Relaxed structures: CdZrN2

A uniaxial stress strained CdZrN2 along [001]. Positive strain is tensile. Indices refer to the conventional cell of the ordered crystal (I41/amd). The atoms and the rest of the lattice relaxed, so that the only stress is the imposed one.

CdZrN2 (I41/amd), relaxed in HSE06 (VASP):
{"group": "I4_1/amd", "origin": 2, "cell": {"a": 4.543, "c": 9.989}, "sites": [["Cd", "4b", 0, 0.25, 0.375], ["N", "8e", 0, 0.25, 0.0956], ["Zr", "4a", 0, 0.25, 0.875]]}

CdZrN2 (I41/amd), relaxed in PBEsol (GPAW):
{"group": "I4_1/amd", "origin": 2, "cell": {"a": 4.512, "c": 9.933}, "sites": [["Cd", "4b", 0, 0.25, 0.375], ["N", "8e", 0, 0.25, 0.0965], ["Zr", "4a", 0, 0.25, 0.875]]}

CdZrN2 (I41/amd), +0.5% uniaxial strain along [001], relaxed in HSE06 (VASP):
{"group": "I4_1/amd", "origin": 2, "cell": {"a": 4.537, "c": 10.039}, "sites": [["Cd", "4a", 0, 0.25, 0.875], ["N", "8e", 0, 0.25, 0.1551], ["Zr", "4b", 0, 0.25, 0.375]]}

CdZrN2 (I41/amd), +0.5% uniaxial strain along [001], relaxed in PBEsol (GPAW):
{"group": "I4_1/amd", "origin": 2, "cell": {"a": 4.506, "c": 9.983}, "sites": [["Cd", "4a", 0, 0.25, 0.875], ["N", "8e", 0, 0.25, 0.1542], ["Zr", "4b", 0, 0.25, 0.375]]}

CdZrN2 (I41/amd), +0.5% uniaxial strain along [001], relaxed in r2SCAN (VASP):
{"group": "I4_1/amd", "origin": 2, "cell": {"a": 4.555, "c": 10.051}, "sites": [["Cd", "4a", 0, 0.25, 0.875], ["N", "8e", 0, 0.25, 0.1543], ["Zr", "4b", 0, 0.25, 0.375]]}

CdZrN2 (I41/amd), +1% uniaxial strain along [001], relaxed in HSE06 (VASP):
{"group": "I4_1/amd", "origin": 2, "cell": {"a": 4.531, "c": 10.089}, "sites": [["Cd", "4a", 0, 0.25, 0.875], ["N", "8e", 0, 0.25, 0.1557], ["Zr", "4b", 0, 0.25, 0.375]]}

CdZrN2 (I41/amd), +1% uniaxial strain along [001], relaxed in PBEsol (GPAW):
{"group": "I4_1/amd", "origin": 2, "cell": {"a": 4.5, "c": 10.033}, "sites": [["Cd", "4b", 0, 0.25, 0.375], ["N", "8e", 0, 0.25, 0.0951], ["Zr", "4a", 0, 0.25, 0.875]]}

CdZrN2 (I41/amd), +1% uniaxial strain along [001], relaxed in r2SCAN (VASP):
{"group": "I4_1/amd", "origin": 2, "cell": {"a": 4.549, "c": 10.101}, "sites": [["Cd", "4a", 0, 0.25, 0.875], ["N", "8e", 0, 0.25, 0.1549], ["Zr", "4b", 0, 0.25, 0.375]]}

CdZrN2 (I41/amd), +1.5% uniaxial strain along [001], relaxed in HSE06 (VASP):
{"group": "I4_1/amd", "origin": 2, "cell": {"a": 4.525, "c": 10.139}, "sites": [["Cd", "4b", 0, 0.25, 0.375], ["N", "8e", 0, 0.25, 0.0936], ["Zr", "4a", 0, 0.25, 0.875]]}

CdZrN2 (I41/amd), +1.5% uniaxial strain along [001], relaxed in PBEsol (GPAW):
{"group": "I4_1/amd", "origin": 2, "cell": {"a": 4.494, "c": 10.082}, "sites": [["Cd", "4a", 0, 0.25, 0.875], ["N", "8e", 0, 0.25, 0.1557], ["Zr", "4b", 0, 0.25, 0.375]]}

CdZrN2 (I41/amd), +1.5% uniaxial strain along [001], relaxed in r2SCAN (VASP):
{"group": "I4_1/amd", "origin": 2, "cell": {"a": 4.543, "c": 10.151}, "sites": [["Cd", "4a", 0, 0.25, 0.875], ["N", "8e", 0, 0.25, 0.1556], ["Zr", "4b", 0, 0.25, 0.375]]}

CdZrN2 (I41/amd), +1.5% uniaxial strain along [001], other dimensions held, relaxed in HSE06 (VASP):
{"group": "I4_1/amd", "origin": 2, "cell": {"a": 4.543, "c": 10.139}, "sites": [["Cd", "4a", 0, 0.25, 0.875], ["N", "8e", 0, 0.25, 0.1563], ["Zr", "4b", 0, 0.25, 0.375]]}

CdZrN2 (I41/amd), +1.5% uniaxial strain along [001], other dimensions held, relaxed in PBEsol (GPAW):
{"group": "I4_1/amd", "origin": 2, "cell": {"a": 4.512, "c": 10.082}, "sites": [["Cd", "4a", 0, 0.25, 0.875], ["N", "8e", 0, 0.25, 0.1555], ["Zr", "4b", 0, 0.25, 0.375]]}

CdZrN2 (I41/amd), +1.5% uniaxial strain along [001], other dimensions held, relaxed in r2SCAN (VASP):
{"group": "I4_1/amd", "origin": 2, "cell": {"a": 4.561, "c": 10.151}, "sites": [["Cd", "4a", 0, 0.25, 0.875], ["N", "8e", 0, 0.25, 0.1555], ["Zr", "4b", 0, 0.25, 0.375]]}
